Relaxed structures: Cr2Mn3Al

Biaxial strain was applied to Cr2Mn3Al in the (001) plane. Positive strain is tensile. The atoms and the rest of the lattice relaxed, so that the only stress is the imposed one.

Cr2Mn3Al (P4/mmm), relaxed in LDA (VASP):
{"group": "P4/mmm", "cell": {"a": 2.772, "c": 8.441}, "sites": [["Al", "1b", 0, 0, 0.5], ["Cr", "2g", 0, 0, 0.1677], ["Mn", "1c", 0.5, 0.5, 0], ["Mn", "2h", 0.5, 0.5, 0.3156]]}

Cr2Mn3Al (P4/mmm), relaxed in revTPSS (VASP):
{"group": "P4/mmm", "cell": {"a": 2.795, "c": 8.496}, "sites": [["Al", "1b", 0, 0, 0.5], ["Cr", "2g", 0, 0, 0.1679], ["Mn", "1c", 0.5, 0.5, 0], ["Mn", "2h", 0.5, 0.5, 0.3159]]}

Cr2Mn3Al (P4/mmm), relaxed in MS-B86bl (VASP):
{"group": "P4/mmm", "cell": {"a": 2.8, "c": 8.571}, "sites": [["Al", "1b", 0, 0, 0.5], ["Cr", "2g", 0, 0, 0.1681], ["Mn", "1c", 0.5, 0.5, 0], ["Mn", "2h", 0.5, 0.5, 0.3144]]}

Cr2Mn3Al (P4/mmm), relaxed in HSE06 (our DFT code):
{"group": "P4/mmm", "cell": {"a": 2.797, "c": 8.478}, "sites": [["Al", "1b", 0, 0, 0.5], ["Cr", "2g", 0, 0, 0.1696], ["Mn", "1c", 0.5, 0.5, 0], ["Mn", "2h", 0.5, 0.5, 0.314]]}

Cr2Mn3Al (P4/mmm), relaxed in HSEsol (our DFT code):
{"group": "P4/mmm", "cell": {"a": 2.775, "c": 8.416}, "sites": [["Al", "1b", 0, 0, 0.5], ["Cr", "2g", 0, 0, 0.1694], ["Mn", "1c", 0.5, 0.5, 0], ["Mn", "2h", 0.5, 0.5, 0.3138]]}

Cr2Mn3Al (P4/mmm), -1.5% biaxial strain in the (001) plane, relaxed in r2SCAN (our DFT code):
{"group": "P4/mmm", "cell": {"a": 2.767, "c": 8.617}, "sites": [["Al", "1b", 0, 0, 0.5], ["Cr", "2g", 0, 0, 0.1684], ["Mn", "1c", 0.5, 0.5, 0], ["Mn", "2h", 0.5, 0.5, 0.3153]]}

Cr2Mn3Al (P4/mmm), -1.5% biaxial strain in the (001) plane, relaxed in PBEsol (our DFT code):
{"group": "P4/mmm", "cell": {"a": 2.754, "c": 8.604}, "sites": [["Al", "1b", 0, 0, 0.5], ["Cr", "2g", 0, 0, 0.1675], ["Mn", "1c", 0.5, 0.5, 0], ["Mn", "2h", 0.5, 0.5, 0.3153]]}

Cr2Mn3Al (P4/mmm), -1.5% biaxial strain in the (001) plane, relaxed in LDA (VASP):
{"group": "P4/mmm", "cell": {"a": 2.73, "c": 8.538}, "sites": [["Al", "1b", 0, 0, 0.5], ["Cr", "2g", 0, 0, 0.1673], ["Mn", "1c", 0.5, 0.5, 0], ["Mn", "2h", 0.5, 0.5, 0.3151]]}

Cr2Mn3Al (P4/mmm), -1.5% biaxial strain in the (001) plane, relaxed in revTPSS (VASP):
{"group": "P4/mmm", "cell": {"a": 2.753, "c": 8.59}, "sites": [["Al", "1b", 0, 0, 0.5], ["Cr", "2g", 0, 0, 0.1675], ["Mn", "1c", 0.5, 0.5, 0], ["Mn", "2h", 0.5, 0.5, 0.3157]]}

Cr2Mn3Al (P4/mmm), -1.5% biaxial strain in the (001) plane, relaxed in MS-B86bl (VASP):
{"group": "P4/mmm", "cell": {"a": 2.758, "c": 8.66}, "sites": [["Al", "1b", 0, 0, 0.5], ["Cr", "2g", 0, 0, 0.1677], ["Mn", "1c", 0.5, 0.5, 0], ["Mn", "2h", 0.5, 0.5, 0.3142]]}

Cr2Mn3Al (P4/mmm), -1.5% biaxial strain in the (001) plane, relaxed in HSE06 (our DFT code):
{"group": "P4/mmm", "cell": {"a": 2.755, "c": 8.553}, "sites": [["Al", "1b", 0, 0, 0.5], ["Cr", "2g", 0, 0, 0.1695], ["Mn", "1c", 0.5, 0.5, 0], ["Mn", "2h", 0.5, 0.5, 0.3138]]}

Cr2Mn3Al (P4/mmm), -1.5% biaxial strain in the (001) plane, relaxed in HSEsol (our DFT code):
{"group": "P4/mmm", "cell": {"a": 2.733, "c": 8.494}, "sites": [["Al", "1b", 0, 0, 0.5], ["Cr", "2g", 0, 0, 0.1692], ["Mn", "1c", 0.5, 0.5, 0], ["Mn", "2h", 0.5, 0.5, 0.3136]]}

Cr2Mn3Al (P4/mmm), +1.5% biaxial strain in the (001) plane, relaxed in r2SCAN (our DFT code):
{"group": "P4/mmm", "cell": {"a": 2.851, "c": 8.451}, "sites": [["Al", "1b", 0, 0, 0.5], ["Cr", "2g", 0, 0, 0.1692], ["Mn", "1c", 0.5, 0.5, 0], ["Mn", "2h", 0.5, 0.5, 0.3161]]}

Cr2Mn3Al (P4/mmm), +1.5% biaxial strain in the (001) plane, relaxed in PBEsol (our DFT code):
{"group": "P4/mmm", "cell": {"a": 2.838, "c": 8.423}, "sites": [["Al", "1b", 0, 0, 0.5], ["Cr", "2g", 0, 0, 0.1684], ["Mn", "1c", 0.5, 0.5, 0], ["Mn", "2h", 0.5, 0.5, 0.3164]]}

Cr2Mn3Al (P4/mmm), +1.5% biaxial strain in the (001) plane, relaxed in LDA (VASP):
{"group": "P4/mmm", "cell": {"a": 2.813, "c": 8.353}, "sites": [["Al", "1b", 0, 0, 0.5], ["Cr", "2g", 0, 0, 0.1683], ["Mn", "1c", 0.5, 0.5, 0], ["Mn", "2h", 0.5, 0.5, 0.3161]]}

Cr2Mn3Al (P4/mmm), +1.5% biaxial strain in the (001) plane, relaxed in revTPSS (VASP):
{"group": "P4/mmm", "cell": {"a": 2.837, "c": 8.413}, "sites": [["Al", "1b", 0, 0, 0.5], ["Cr", "2g", 0, 0, 0.1684], ["Mn", "1c", 0.5, 0.5, 0], ["Mn", "2h", 0.5, 0.5, 0.3163]]}

Cr2Mn3Al (P4/mmm), +1.5% biaxial strain in the (001) plane, relaxed in MS-B86bl (VASP):
{"group": "P4/mmm", "cell": {"a": 2.842, "c": 8.476}, "sites": [["Al", "1b", 0, 0, 0.5], ["Cr", "2g", 0, 0, 0.1683], ["Mn", "1c", 0.5, 0.5, 0], ["Mn", "2h", 0.5, 0.5, 0.3139]]}

Cr2Mn3Al (P4/mmm), +1.5% biaxial strain in the (001) plane, relaxed in HSE06 (our DFT code):
{"group": "P4/mmm", "cell": {"a": 2.839, "c": 8.414}, "sites": [["Al", "1b", 0, 0, 0.5], ["Cr", "2g", 0, 0, 0.1699], ["Mn", "1c", 0.5, 0.5, 0], ["Mn", "2h", 0.5, 0.5, 0.3144]]}

Cr2Mn3Al (P4/mmm), +1.5% biaxial strain in the (001) plane, relaxed in HSEsol (our DFT code):
{"group": "P4/mmm", "cell": {"a": 2.816, "c": 8.351}, "sites": [["Al", "1b", 0, 0, 0.5], ["Cr", "2g", 0, 0, 0.1696], ["Mn", "1c", 0.5, 0.5, 0], ["Mn", "2h", 0.5, 0.5, 0.3142]]}

Cr2Mn3Al (P4/mmm), +3% biaxial strain in the (001) plane, relaxed in r2SCAN (our DFT code):
{"group": "P4/mmm", "cell": {"a": 2.893, "c": 8.379}, "sites": [["Al", "1b", 0, 0, 0.5], ["Cr", "2g", 0, 0, 0.1697], ["Mn", "1c", 0.5, 0.5, 0], ["Mn", "2h", 0.5, 0.5, 0.3166]]}

Cr2Mn3Al (P4/mmm), +3% biaxial strain in the (001) plane, relaxed in PBEsol (our DFT code):
{"group": "P4/mmm", "cell": {"a": 2.88, "c": 8.342}, "sites": [["Al", "1b", 0, 0, 0.5], ["Cr", "2g", 0, 0, 0.1689], ["Mn", "1c", 0.5, 0.5, 0], ["Mn", "2h", 0.5, 0.5, 0.317]]}

Cr2Mn3Al (P4/mmm), +3% biaxial strain in the (001) plane, relaxed in LDA (VASP):
{"group": "P4/mmm", "cell": {"a": 2.855, "c": 8.272}, "sites": [["Al", "1b", 0, 0, 0.5], ["Cr", "2g", 0, 0, 0.1688], ["Mn", "1c", 0.5, 0.5, 0], ["Mn", "2h", 0.5, 0.5, 0.3167]]}

Cr2Mn3Al (P4/mmm), +3% biaxial strain in the (001) plane, relaxed in revTPSS (VASP):
{"group": "P4/mmm", "cell": {"a": 2.878, "c": 8.335}, "sites": [["Al", "1b", 0, 0, 0.5], ["Cr", "2g", 0, 0, 0.1689], ["Mn", "1c", 0.5, 0.5, 0], ["Mn", "2h", 0.5, 0.5, 0.3168]]}

Cr2Mn3Al (P4/mmm), +3% biaxial strain in the (001) plane, relaxed in MS-B86bl (VASP):
{"group": "P4/mmm", "cell": {"a": 2.884, "c": 8.393}, "sites": [["Al", "1b", 0, 0, 0.5], ["Cr", "2g", 0, 0, 0.1684], ["Mn", "1c", 0.5, 0.5, 0], ["Mn", "2h", 0.5, 0.5, 0.3134]]}

Cr2Mn3Al (P4/mmm), +3% biaxial strain in the (001) plane, relaxed in HSE06 (our DFT code):
{"group": "P4/mmm", "cell": {"a": 2.881, "c": 8.356}, "sites": [["Al", "1b", 0, 0, 0.5], ["Cr", "2g", 0, 0, 0.1701], ["Mn", "1c", 0.5, 0.5, 0], ["Mn", "2h", 0.5, 0.5, 0.3149]]}

Cr2Mn3Al (P4/mmm), +3% biaxial strain in the (001) plane, relaxed in HSEsol (our DFT code):
{"group": "P4/mmm", "cell": {"a": 2.858, "c": 8.291}, "sites": [["Al", "1b", 0, 0, 0.5], ["Cr", "2g", 0, 0, 0.1699], ["Mn", "1c", 0.5, 0.5, 0], ["Mn", "2h", 0.5, 0.5, 0.3146]]}

Cr2Mn3Al (P4/mmm), +3% biaxial strain in the (001) plane, other dimensions held, relaxed in r2SCAN (our DFT code):
{"group": "P4/mmm", "cell": {"a": 2.893, "c": 8.53}, "sites": [["Al", "1b", 0, 0, 0.5], ["Cr", "2g", 0, 0, 0.1691], ["Mn", "1c", 0.5, 0.5, 0], ["Mn", "2h", 0.5, 0.5, 0.3148]]}

Cr2Mn3Al (P4/mmm), +3% biaxial strain in the (001) plane, other dimensions held, relaxed in PBEsol (our DFT code):
{"group": "P4/mmm", "cell": {"a": 2.88, "c": 8.508}, "sites": [["Al", "1b", 0, 0, 0.5], ["Cr", "2g", 0, 0, 0.1682], ["Mn", "1c", 0.5, 0.5, 0], ["Mn", "2h", 0.5, 0.5, 0.3149]]}

Cr2Mn3Al (P4/mmm), +3% biaxial strain in the (001) plane, other dimensions held, relaxed in LDA (VASP):
{"group": "P4/mmm", "cell": {"a": 2.855, "c": 8.441}, "sites": [["Al", "1b", 0, 0, 0.5], ["Cr", "2g", 0, 0, 0.1681], ["Mn", "1c", 0.5, 0.5, 0], ["Mn", "2h", 0.5, 0.5, 0.3145]]}

Cr2Mn3Al (P4/mmm), +3% biaxial strain in the (001) plane, other dimensions held, relaxed in revTPSS (VASP):
{"group": "P4/mmm", "cell": {"a": 2.878, "c": 8.496}, "sites": [["Al", "1b", 0, 0, 0.5], ["Cr", "2g", 0, 0, 0.1682], ["Mn", "1c", 0.5, 0.5, 0], ["Mn", "2h", 0.5, 0.5, 0.3149]]}

Cr2Mn3Al (P4/mmm), +3% biaxial strain in the (001) plane, other dimensions held, relaxed in MS-B86bl (VASP):
{"group": "P4/mmm", "cell": {"a": 2.884, "c": 8.571}, "sites": [["Al", "1b", 0, 0, 0.5], ["Cr", "2g", 0, 0, 0.1691], ["Mn", "1c", 0.5, 0.5, 0], ["Mn", "2h", 0.5, 0.5, 0.3146]]}

Cr2Mn3Al (P4/mmm), +3% biaxial strain in the (001) plane, other dimensions held, relaxed in HSE06 (our DFT code):
{"group": "P4/mmm", "cell": {"a": 2.881, "c": 8.479}, "sites": [["Al", "1b", 0, 0, 0.5], ["Cr", "2g", 0, 0, 0.1697], ["Mn", "1c", 0.5, 0.5, 0], ["Mn", "2h", 0.5, 0.5, 0.3134]]}

Cr2Mn3Al (P4/mmm), +3% biaxial strain in the (001) plane, other dimensions held, relaxed in HSEsol (our DFT code):
{"group": "P4/mmm", "cell": {"a": 2.858, "c": 8.416}, "sites": [["Al", "1b", 0, 0, 0.5], ["Cr", "2g", 0, 0, 0.1694], ["Mn", "1c", 0.5, 0.5, 0], ["Mn", "2h", 0.5, 0.5, 0.3131]]}
